Relaxed structures: Sc3PtNi2

In Sc3PtNi2, one Sc atom in 12 (8-fold site) was replaced by Zr or Lu. All runs used one cell of 24 atoms, in which the atoms and the lattice relaxed.

Sc3PtNi2 (P4/mmm), relaxed in r2SCAN:
{"group": "P4/mmm", "cell": {"a": 3.204, "c": 9.539}, "sites": [["Ni", "2h", 0.5, 0.5, 0.1639], ["Pt", "1d", 0.5, 0.5, 0.5], ["Sc", "1a", 0, 0, 0], ["Sc", "2g", 0, 0, 0.3239]]}

Sc3PtNi2 (P4/mmm), relaxed in PBEsol:
{"group": "P4/mmm", "cell": {"a": 3.176, "c": 9.488}, "sites": [["Ni", "2h", 0.5, 0.5, 0.1639], ["Pt", "1d", 0.5, 0.5, 0.5], ["Sc", "1a", 0, 0, 0], ["Sc", "2g", 0, 0, 0.3235]]}

Sc3PtNi2 (P4/mmm), relaxed in r2SCAN+rVV10:
{"group": "P4/mmm", "cell": {"a": 3.193, "c": 9.507}, "sites": [["Ni", "2h", 0.5, 0.5, 0.164], ["Pt", "1d", 0.5, 0.5, 0.5], ["Sc", "1a", 0, 0, 0], ["Sc", "2g", 0, 0, 0.3237]]}

Sc3PtNi2 (P4/mmm), relaxed in HSE06:
{"group": "P4/mmm", "cell": {"a": 3.209, "c": 9.562}, "sites": [["Ni", "2h", 0.5, 0.5, 0.1646], ["Pt", "1d", 0.5, 0.5, 0.5], ["Sc", "1a", 0, 0, 0], ["Sc", "2g", 0, 0, 0.3241]]}

Zr substituting for Sc (8-fold site) in Sc3PtNi2 (P4/mmm), 1 in 12, relaxed in r2SCAN:
{"group": "I4/mmm", "cell": {"a": 6.423, "c": 19.074}, "sites": [["Ni", "16m", 0.2451, 0.2451, 0.0811], ["Pt", "8f", 0.25, 0.25, 0.25], ["Sc", "2b", 0, 0, 0.5], ["Sc", "4c", 0, 0.5, 0], ["Sc", "4e", 0, 0, 0.1636], ["Sc", "4e", 0, 0, 0.3386], ["Sc", "8g", 0, 0.5, 0.162], ["Zr", "2a", 0, 0, 0]]}

Zr substituting for Sc (8-fold site) in Sc3PtNi2 (P4/mmm), 1 in 12, relaxed in PBEsol:
{"group": "I4/mmm", "cell": {"a": 6.367, "c": 18.973}, "sites": [["Ni", "16m", 0.2453, 0.2453, 0.0812], ["Pt", "8f", 0.25, 0.25, 0.25], ["Sc", "2b", 0, 0, 0.5], ["Sc", "4c", 0, 0.5, 0], ["Sc", "4e", 0, 0, 0.1635], ["Sc", "4e", 0, 0, 0.3388], ["Sc", "8g", 0, 0.5, 0.1619], ["Zr", "2a", 0, 0, 0]]}

Zr substituting for Sc (8-fold site) in Sc3PtNi2 (P4/mmm), 1 in 12, relaxed in r2SCAN+rVV10:
{"group": "I4/mmm", "cell": {"a": 6.401, "c": 19.011}, "sites": [["Ni", "16m", 0.2453, 0.2453, 0.0812], ["Pt", "8f", 0.25, 0.25, 0.25], ["Sc", "2b", 0, 0, 0.5], ["Sc", "4c", 0, 0.5, 0], ["Sc", "4e", 0, 0, 0.1635], ["Sc", "4e", 0, 0, 0.3387], ["Sc", "8g", 0, 0.5, 0.1619], ["Zr", "2a", 0, 0, 0]]}

Zr substituting for Sc (8-fold site) in Sc3PtNi2 (P4/mmm), 1 in 12, relaxed in HSE06:
{"group": "I4/mmm", "cell": {"a": 6.433, "c": 19.109}, "sites": [["Ni", "16m", 0.244, 0.244, 0.0813], ["Pt", "8f", 0.25, 0.25, 0.25], ["Sc", "2b", 0, 0, 0.5], ["Sc", "4c", 0, 0.5, 0], ["Sc", "4e", 0, 0, 0.1634], ["Sc", "4e", 0, 0, 0.3383], ["Sc", "8g", 0, 0.5, 0.1621], ["Zr", "2a", 0, 0, 0]]}

Lu substituting for Sc (8-fold site) in Sc3PtNi2 (P4/mmm), 1 in 12, relaxed in r2SCAN:
{"group": "I4/mmm", "cell": {"a": 6.429, "c": 19.139}, "sites": [["Lu", "2a", 0, 0, 0], ["Ni", "16m", 0.2452, 0.2452, 0.4162], ["Pt", "8f", 0.25, 0.25, 0.25], ["Sc", "2b", 0, 0, 0.5], ["Sc", "4c", 0, 0.5, 0], ["Sc", "4e", 0, 0, 0.1631], ["Sc", "4e", 0, 0, 0.3373], ["Sc", "8g", 0, 0.5, 0.1623]]}

Lu substituting for Sc (8-fold site) in Sc3PtNi2 (P4/mmm), 1 in 12, relaxed in PBEsol:
{"group": "I4/mmm", "cell": {"a": 6.374, "c": 19.031}, "sites": [["Lu", "2a", 0, 0, 0], ["Ni", "16m", 0.2451, 0.2451, 0.4161], ["Pt", "8f", 0.25, 0.25, 0.25], ["Sc", "2b", 0, 0, 0.5], ["Sc", "4c", 0, 0.5, 0], ["Sc", "4e", 0, 0, 0.1628], ["Sc", "4e", 0, 0, 0.3374], ["Sc", "8g", 0, 0.5, 0.1622]]}

Lu substituting for Sc (8-fold site) in Sc3PtNi2 (P4/mmm), 1 in 12, relaxed in r2SCAN+rVV10:
{"group": "I4/mmm", "cell": {"a": 6.405, "c": 19.075}, "sites": [["Lu", "2a", 0, 0, 0], ["Ni", "16m", 0.2454, 0.2454, 0.4162], ["Pt", "8f", 0.25, 0.25, 0.25], ["Sc", "2b", 0, 0, 0.5], ["Sc", "4c", 0, 0.5, 0], ["Sc", "4e", 0, 0, 0.1629], ["Sc", "4e", 0, 0, 0.3374], ["Sc", "8g", 0, 0.5, 0.1622]]}

Lu substituting for Sc (8-fold site) in Sc3PtNi2 (P4/mmm), 1 in 12, relaxed in HSE06:
{"group": "I4/mmm", "cell": {"a": 6.444, "c": 19.192}, "sites": [["Lu", "2a", 0, 0, 0], ["Ni", "16m", 0.2447, 0.2447, 0.4155], ["Pt", "8f", 0.25, 0.25, 0.25], ["Sc", "2b", 0, 0, 0.5], ["Sc", "4c", 0, 0.5, 0], ["Sc", "4e", 0, 0, 0.1636], ["Sc", "4e", 0, 0, 0.3373], ["Sc", "8g", 0, 0.5, 0.1625]]}
